Relaxed structures: TaWN2

One point defect at a time was put into TaWN2: N vacancy (next to 2 Ta and 4 W); Ta vacancy; Ta-on-W antisite. The perfect cell has 32 atoms. Its lattice was held, and the atoms relaxed.

A neutral N vacancy (next to 2 Ta and 4 W) in TaWN2 (Imm2), 32-atom cell, relaxed in PBE:
{"group": "Fmm2", "cell": {"a": 5.835, "b": 23.109, "c": 10.073}, "sites": [["N", "4a", 0, 0, 0.1679], ["N", "8b", 0.25, 0.25, 0.4166], ["N", "8c", 0, 0.1237, 0.6678], ["N", "8c", 0, 0.1257, 0.1654], ["N", "8c", 0, 0.2499, 0.6667], ["N", "8d", 0.2494, 0, 0.915], ["N", "16e", 0.2478, 0.1271, 0.9178], ["Ta", "8c", 0, 0.0622, 0.5006], ["Ta", "8c", 0, 0.0625, 0.9998], ["Ta", "16e", 0.2499, 0.1871, 0.7508], ["W", "8c", 0, 0.187, 0.4994], ["W", "8c", 0, 0.1876, 0.0003], ["W", "16e", 0.248, 0.0614, 0.7485]]}

A neutral Ta vacancy in TaWN2 (Imm2), 32-atom cell, relaxed in PBE:
31
Lattice="2.9177 0 -5.0366 2.9177 0 5.0366 2.9177 -11.5546 0" pbc="T T T"
N 5.829 -8.669 -3.352
N 2.922 -0.001 -3.352
N 2.886 -2.82 -3.341
W 4.377 -10.084 -2.525
Ta 4.377 -7.104 -2.527
W 4.377 -1.552 -2.514
N 4.377 -11.542 -0.845
N 7.294 -8.664 -0.835
N 4.377 -8.644 -0.844
N 4.377 -5.809 -0.819
N 1.459 -2.943 -0.815
N 4.377 -2.878 -0.82
N 4.377 -0.006 -0.844
Ta 2.916 -10.107 0.003
Ta 5.837 -10.107 0.003
W 2.943 -7.217 0.008
W 5.81 -7.217 0.008
W 2.919 -4.339 0.004
W 5.834 -4.339 0.004
Ta 2.931 -1.466 0.017
Ta 5.822 -1.466 0.017
N 2.957 -5.84 1.629
N 5.796 -5.84 1.629
N 5.842 -8.669 1.685
N 2.949 -2.82 1.696
N 2.914 -0.001 1.684
W 4.377 -10.132 2.517
Ta 4.377 -7.218 2.505
Ta 4.377 -4.327 2.511
W 4.377 -1.434 2.485
N 4.377 -5.732 4.19

A neutral Ta-on-W antisite in TaWN2 (Imm2), 32-atom cell, relaxed in PBE:
32
Lattice="2.9177 0 -5.0366 2.9177 0 5.0366 2.9177 -11.5546 0" pbc="T T T"
N 5.835 -8.67 -3.351
N 2.918 -2.883 -3.361
N 2.918 -0.008 -3.356
W 4.375 -10.112 -2.518
Ta 4.376 -7.228 -2.519
Ta 4.374 -4.329 -2.519
W 4.367 -1.44 -2.523
N 4.378 -8.667 -0.834
N 7.293 -8.667 -0.834
N 4.381 -5.779 -0.841
N 1.458 -2.885 -0.841
N 4.378 -2.885 -0.841
N 1.457 0.001 -0.84
N 4.378 0.001 -0.84
Ta 2.918 -10.105 0.001
Ta 5.835 -10.108 0
W 2.918 -7.224 -0.002
W 5.835 -7.224 0.007
Ta 2.918 -4.337 -0.007
W 5.835 -4.337 -0.004
Ta 2.918 -1.442 0.002
Ta 5.835 -1.445 -0.002
N 5.835 -11.55 1.686
N 5.835 -8.659 1.682
N 2.918 -5.788 1.678
N 5.835 -5.785 1.675
N 2.918 -2.877 1.682
W 4.378 -10.112 2.519
Ta 4.377 -7.228 2.518
Ta 4.379 -4.329 2.518
W 4.386 -1.44 2.513
N 4.372 -5.779 4.196
